Monoclinic BaTa2Se5S from first principles

This crystal was modelled from BaTa2S6 (C2/m) by replacing 83.3% of the S by Se in an ordered pattern.

The geometry is from HSE06 (VASP, 520 eV cutoff) under symmetry constraints. Values from r2SCAN (VASP) and the machine-learned potential PET-MAD-S 1.6 follow a separate relaxation.

Computing times, on virtual CPUs of a shared Intel Xeon server
Method | k-points | One run
HSE06 (VASP) | 3×3×2 | 8 min on 16 CPUs
r2SCAN (VASP) | 6×6×3 | 7.3 min on 2 CPUs
PET-MAD-S 1.6 | n/a | under 1 s on 1 CPU
One run is the wall time to compute the 9-atom cell from scratch, at fixed geometry with those k-points, plus any analysis of its bands, orbitals and charges, which differs between methods. Semilocal runs correct the energies, forces and stresses of HSE06 (VASP) for a coarse k-mesh, and a single run's time leaves them out.

The formation energy's elemental references include the S8 molecule. The HSE06 k-mesh is coarse, which can put its gap about 0.05 eV off.

Property | HSE06 | r2SCAN | PET-MAD-S 1.6
Band gap (eV) | 1.48 | 1.09 | n/a
Formation energy (eV/atom) | −1.062 | −1.114 | −1.107
Volume per atom (Å³) | 30.05 | 30.17 | 29.93
Harmonic-mean electron mass (m_e) | 0.811 | n/a | n/a
Harmonic-mean hole mass (m_e) | 0.43 | 0.43 | n/a

In HSE06 the valence edge is mainly Se p. PBEsol in the program VASP disagrees on the band gap, giving 0.72 eV. The hybrid DD-RSH-CAM in the program VASP has no result, as it needs a permittivity, and no sound one was reached.

At 0 K, PET-MAD-S 1.6 finds a vibration that is very soft or unstable.

The crystal is monoclinic (Cm). Its primitive cell in POSCAR format:
BaTa2Se5S
1.0
2.2133 -2.4143 5.7318
2.2133 2.4143 5.7318
-9.7724 0 -0.0056
Se S Ba Ta
5 1 1 2
Direct
0.9991 0.9991 0.6676
0.0004 0.0004 0.3314
0.3131 0.3131 0.4588
0.3101 0.3101 0.8584
0.6864 0.6864 0.1402
0.6961 0.6961 0.5486
0.9968 0.9968 0.9982
0.1743 0.1743 0.6116
0.8235 0.8235 0.3853

Ba has 6 Se at 3.24 to 3.29 Å.